Relaxed structures: Ba3SnNb2O9

In Ba3SnNb2O9, every Ba atom was replaced by Ca or Pb. Each began in the structure of Ba3SnNb2O9, and the atoms and the lattice relaxed within its symmetry.

Ba3SnNb2O9 (P-3m1), unstable to distortion according to a learned potential, relaxed in PBEsol (GPAW):
{"group": "P-3m1", "cell": {"a": 5.871, "c": 7.635}, "sites": [["Ba", "1a", 0, 0, 0], ["Ba", "2d", "1/3", "2/3", 0.7004], ["Nb", "2d", "1/3", "2/3", 0.1664], ["O", "3e", 0, 0.5, 0], ["O", "6i", 0.1736, 0.3472, 0.2944], ["Sn", "1b", 0, 0, 0.5]]}

Pb3SnNb2O9 (P-3m1), held on the lattice of Ba3SnNb2O9, relaxed in PBEsol (GPAW):
{"group": "P-3m1", "cell": {"a": 5.87, "c": 7.636}, "sites": [["Nb", "2d", "1/3", "2/3", 0.1846], ["O", "3e", 0, 0.5, 0], ["O", "6i", 0.1685, 0.3371, 0.2879], ["Pb", "1a", 0, 0, 0], ["Pb", "2d", "1/3", "2/3", 0.7623], ["Sn", "1b", 0, 0, 0.5]]}
